Relaxed structures: WMoTe4

One point defect at a time was put into WMoTe4: W-on-Te antisite (site 2 of 4); Te vacancy (site 3 of 4). The perfect cell has 36 atoms. Its lattice was held, and the atoms relaxed.

A neutral W-on-Te antisite (site 2 of 4) in WMoTe4 (P-3m1), 36-atom cell, relaxed in rev-vdW-DF2 (VASP):
{"group": "P31m", "cell": {"a": 6.123, "c": 28.178}, "sites": [["Mo", "1a", 0, 0, 0.3741], ["Mo", "2b", "1/3", "2/3", 0.3746], ["Mo", "3c", 0, 0.6669, 0.6259], ["Te", "1a", 0, 0, 0.193], ["Te", "1a", 0, 0, 0.5613], ["Te", "1a", 0, 0, 0.6904], ["Te", "2b", "1/3", "2/3", 0.0581], ["Te", "2b", "1/3", "2/3", 0.1851], ["Te", "2b", "1/3", "2/3", 0.5613], ["Te", "2b", "1/3", "2/3", 0.6903], ["Te", "3c", 0, 0.6652, 0.8128], ["Te", "3c", 0, 0.6653, 0.3099], ["Te", "3c", 0, 0.6673, 0.4388], ["Te", "3c", 0, 0.67, 0.9425], ["W", "1a", 0, 0, 0.0604], ["W", "1a", 0, 0, 0.877], ["W", "2b", "1/3", "2/3", 0.878], ["W", "3c", 0, 0.7008, 0.1198]]}
